Relaxed structures: Hf3Ge2

One point defect at a time was put into Hf3Ge2: Ge vacancy; Hf interstitial. The perfect cell has 40 atoms. Its lattice was held, and the atoms relaxed.

A neutral Ge vacancy in Hf3Ge2 (P4/mbm), 40-atom cell, relaxed in r2SCAN:
{"group": "Imm2", "cell": {"a": 10.062, "b": 14.807, "c": 10.062}, "sites": [["Ge", "2a", 0, 0, 0.1306], ["Ge", "2a", 0, 0, 0.8677], ["Ge", "2b", 0, 0.5, 0.8789], ["Ge", "4c", 0.13, 0.5, 0.4997], ["Ge", "4c", 0.132, 0, 0.5008], ["Ge", "4d", 0, 0.2498, 0.868], ["Ge", "4d", 0, 0.2528, 0.1301], ["Ge", "8e", 0.1307, 0.2503, 0.4999], ["Hf", "4c", 0.2478, 0.5, 0.2509], ["Hf", "4c", 0.2494, 0, 0.2489], ["Hf", "4d", 0, 0.1248, 0.6691], ["Hf", "4d", 0, 0.1252, 0.3297], ["Hf", "4d", 0, 0.3757, 0.3308], ["Hf", "4d", 0, 0.3764, 0.6706], ["Hf", "8e", 0.1698, 0.1247, 0], ["Hf", "8e", 0.1702, 0.3753, 0.9985], ["Hf", "8e", 0.2497, 0.2504, 0.2505]]}

A neutral Ge vacancy in Hf3Ge2 (P4/mbm), 40-atom cell, relaxed in PBEsol:
{"group": "Imm2", "cell": {"a": 10.014, "b": 14.613, "c": 10.014}, "sites": [["Ge", "2a", 0, 0, 0.1299], ["Ge", "2a", 0, 0, 0.868], ["Ge", "2b", 0, 0.5, 0.8795], ["Ge", "4c", 0.1294, 0.5, 0.4995], ["Ge", "4c", 0.1311, 0, 0.5009], ["Ge", "4d", 0, 0.25, 0.8688], ["Ge", "4d", 0, 0.2522, 0.1295], ["Ge", "8e", 0.13, 0.2504, 0.4997], ["Hf", "4c", 0.2472, 0.5, 0.2505], ["Hf", "4c", 0.2497, 0, 0.2492], ["Hf", "4d", 0, 0.125, 0.6699], ["Hf", "4d", 0, 0.125, 0.3292], ["Hf", "4d", 0, 0.3759, 0.3286], ["Hf", "4d", 0, 0.3764, 0.6714], ["Hf", "8e", 0.1705, 0.1246, 0.9998], ["Hf", "8e", 0.1705, 0.3755, 0.9993], ["Hf", "8e", 0.2498, 0.2501, 0.2505]]}

A neutral Hf interstitial in Hf3Ge2 (P4/mbm), 40-atom cell, relaxed in r2SCAN:
41
Lattice="-7.1152 7.1152 0 -7.1152 -7.1152 0 7.1152 0 7.4035" pbc="T T T"
Ge -6.133 -4.469 0.019
Ge -4.484 -1.012 0.019
Ge -9.791 0.997 0.019
Hf -3.58 3.551 0.001
Ge -8.142 4.455 0.019
Hf -4.905 -6.07 1.851
Hf -3.58 -3.564 1.851
Hf -6.086 -2.24 1.851
Hf -9.476 -1.194 1.851
Hf -2.255 -1.059 1.851
Hf -4.799 1.18 1.851
Hf -8.19 2.226 1.851
Hf -1.209 2.331 1.851
Hf -5.951 4.77 1.851
Ge -2.676 -6.118 3.683
Ge -6.133 -4.469 3.683
Ge -1.027 -2.66 3.683
Ge -4.484 -1.012 3.683
Hf -7.138 -0.007 3.708
Hf -0.022 -0.007 3.708
Ge -2.669 0.933 3.707
Ge -6.197 2.64 3.707
Hf -3.58 3.551 3.701
Ge -0.963 4.461 3.707
Ge -4.491 6.168 3.707
Hf -3.58 -3.565 4.441
Hf 1.107 -2.304 5.511
Hf -4.841 1.122 5.511
Hf -1.152 2.29 5.511
Hf -2.319 5.979 5.511
Hf -1.152 -4.825 5.595
Hf -6.008 -2.304 5.595
Hf -2.319 -1.137 5.595
Hf 2.275 1.122 5.595
Hf -3.58 3.55 6.664
Ge -0.963 -2.654 7.398
Ge -4.491 -0.947 7.398
Hf -0.022 -0.007 7.397
Hf 7.093 -0.007 7.397
Ge 4.446 0.933 7.398
Ge 0.918 2.64 7.398

A neutral Hf interstitial in Hf3Ge2 (P4/mbm), 40-atom cell, relaxed in PBEsol:
41
Lattice="-7.0807 7.0807 0 -7.0807 -7.0807 0 7.0807 0 7.3066" pbc="T T T"
Ge -6.103 -4.44 0.018
Ge -4.455 -1.007 0.019
Ge -9.751 0.992 0.018
Hf -3.563 3.533 0.028
Ge -8.103 4.425 0.019
Hf -4.883 -6.036 1.827
Hf -3.562 -3.545 1.827
Hf -6.053 -2.226 1.827
Hf -9.425 -1.19 1.827
Hf -2.24 -1.057 1.827
Hf -4.781 1.176 1.827
Hf -8.154 2.212 1.827
Hf -1.205 2.315 1.827
Hf -5.92 4.752 1.827
Ge -2.67 -6.088 3.635
Ge -6.103 -4.44 3.635
Ge -1.022 -2.655 3.635
Ge -4.455 -1.007 3.634
Hf -3.563 3.533 3.625
Hf -7.103 -0.007 3.66
Hf -0.022 -0.007 3.66
Ge -2.662 0.93 3.66
Ge -6.166 2.633 3.66
Ge -0.959 4.434 3.66
Ge -4.463 6.137 3.66
Hf -3.563 -3.548 4.411
Hf 1.101 -2.286 5.441
Hf -4.824 1.116 5.44
Hf -1.146 2.271 5.441
Hf -2.301 5.95 5.441
Hf -1.146 -4.809 5.519
Hf -5.979 -2.286 5.519
Hf -2.301 -1.131 5.519
Hf 2.256 1.116 5.52
Hf -3.563 3.533 6.549
Ge -0.96 -2.647 7.3
Ge -4.463 -0.944 7.3
Hf -0.022 -0.007 7.3
Hf 7.058 -0.007 7.3
Ge 4.418 0.93 7.3
Ge 0.915 2.633 7.3
